Relaxed structures: W3Mo4

Hydrostatic pressure was applied to W3Mo4. The atoms and the lattice relaxed at each pressure.

W3Mo4 (Fmm2), at 2 GPa, relaxed in r2SCAN (VASP):
{"group": "Fmm2", "cell": {"a": 3.155, "b": 4.467, "c": 31.221}, "sites": [["Mo", "4a", 0, 0, 0.4285], ["Mo", "4a", 0, 0, 0.7145], ["Mo", "4a", 0, 0, 0.8574], ["Mo", "4a", 0, 0, 0.9996], ["W", "4a", 0, 0, 0.1429], ["W", "4a", 0, 0, 0.286], ["W", "4a", 0, 0, 0.5712]]}

W3Mo4 (Fmm2), at 2 GPa, relaxed in PBEsol (VASP):
{"group": "Fmm2", "cell": {"a": 3.136, "b": 4.437, "c": 31.032}, "sites": [["Mo", "4a", 0, 0, 0.4285], ["Mo", "4a", 0, 0, 0.7145], ["Mo", "4a", 0, 0, 0.8575], ["Mo", "4a", 0, 0, 0.9994], ["W", "4a", 0, 0, 0.1429], ["W", "4a", 0, 0, 0.2861], ["W", "4a", 0, 0, 0.571]]}

W3Mo4 (Fmm2), at 4 GPa, relaxed in r2SCAN (VASP):
{"group": "Fmm2", "cell": {"a": 3.148, "b": 4.457, "c": 31.153}, "sites": [["Mo", "4a", 0, 0, 0.4285], ["Mo", "4a", 0, 0, 0.7145], ["Mo", "4a", 0, 0, 0.8574], ["Mo", "4a", 0, 0, 0.9996], ["W", "4a", 0, 0, 0.1429], ["W", "4a", 0, 0, 0.286], ["W", "4a", 0, 0, 0.5711]]}

W3Mo4 (Fmm2), at 4 GPa, relaxed in PBEsol (VASP):
{"group": "Fmm2", "cell": {"a": 3.129, "b": 4.427, "c": 30.965}, "sites": [["Mo", "4a", 0, 0, 0.4285], ["Mo", "4a", 0, 0, 0.7146], ["Mo", "4a", 0, 0, 0.8575], ["Mo", "4a", 0, 0, 0.9994], ["W", "4a", 0, 0, 0.1429], ["W", "4a", 0, 0, 0.2861], ["W", "4a", 0, 0, 0.571]]}

W3Mo4 (Fmm2), at 6 GPa, relaxed in r2SCAN (VASP):
{"group": "Fmm2", "cell": {"a": 3.142, "b": 4.447, "c": 31.087}, "sites": [["Mo", "4a", 0, 0, 0.4285], ["Mo", "4a", 0, 0, 0.7145], ["Mo", "4a", 0, 0, 0.8574], ["Mo", "4a", 0, 0, 0.9995], ["W", "4a", 0, 0, 0.1429], ["W", "4a", 0, 0, 0.286], ["W", "4a", 0, 0, 0.5711]]}

W3Mo4 (Fmm2), at 6 GPa, relaxed in PBEsol (VASP):
{"group": "Fmm2", "cell": {"a": 3.123, "b": 4.418, "c": 30.9}, "sites": [["Mo", "4a", 0, 0, 0.4285], ["Mo", "4a", 0, 0, 0.7146], ["Mo", "4a", 0, 0, 0.8575], ["Mo", "4a", 0, 0, 0.9994], ["W", "4a", 0, 0, 0.1429], ["W", "4a", 0, 0, 0.2861], ["W", "4a", 0, 0, 0.571]]}
